Relaxed structures: BiSbSe3

A uniaxial stress strained BiSbSe3 along [11-20]. Positive strain is tensile. The atoms and the rest of the lattice relaxed, so that the only stress is the imposed one.

BiSbSe3 (R3m), -0.5% uniaxial strain along [11-20], relaxed in PBE+D3(BJ) (VASP):
{"group": "Cm", "cell": {"a": 7.085, "b": 4.065, "c": 9.726, "beta": 104.23}, "sites": [["Bi", "2a", 0.4, 0, 0.2003], ["Sb", "2a", 0.0997, 0.5, 0.7984], ["Se", "2a", 0.212, 0, 0.636], ["Se", "2a", 0.2905, 0.5, 0.3718], ["Se", "2a", 0.4978, 0.5, 0.9935]]}

BiSbSe3 (R3m), -1% uniaxial strain along [11-20], relaxed in PBE+D3(BJ) (VASP):
{"group": "Cm", "cell": {"a": 7.094, "b": 4.044, "c": 9.752, "beta": 104.39}, "sites": [["Bi", "2a", 0.3999, 0, 0.2002], ["Sb", "2a", 0.0999, 0.5, 0.7985], ["Se", "2a", 0.212, 0, 0.636], ["Se", "2a", 0.2904, 0.5, 0.3718], ["Se", "2a", 0.4978, 0.5, 0.9935]]}

BiSbSe3 (R3m), -1.5% uniaxial strain along [11-20], relaxed in PBE+D3(BJ) (VASP):
{"group": "Cm", "cell": {"a": 7.103, "b": 4.024, "c": 9.778, "beta": 104.55}, "sites": [["Bi", "2a", 0.1002, 0.5, 0.7999], ["Sb", "2a", 0.3999, 0, 0.2015], ["Se", "2a", 0.0022, 0, 0.0065], ["Se", "2a", 0.2096, 0, 0.6282], ["Se", "2a", 0.288, 0.5, 0.364]]}

BiSbSe3 (R3m), -1.5% uniaxial strain along [11-20], other dimensions held, relaxed in PBE+D3(BJ) (VASP):
{"group": "Cm", "cell": {"a": 7.075, "b": 4.024, "c": 9.701, "beta": 104.07}, "sites": [["Bi", "2a", 0.101, 0.5, 0.7991], ["Sb", "2a", 0.399, 0, 0.2022], ["Se", "2a", 0.0023, 0, 0.0066], ["Se", "2a", 0.2114, 0, 0.6263], ["Se", "2a", 0.2863, 0.5, 0.3657]]}
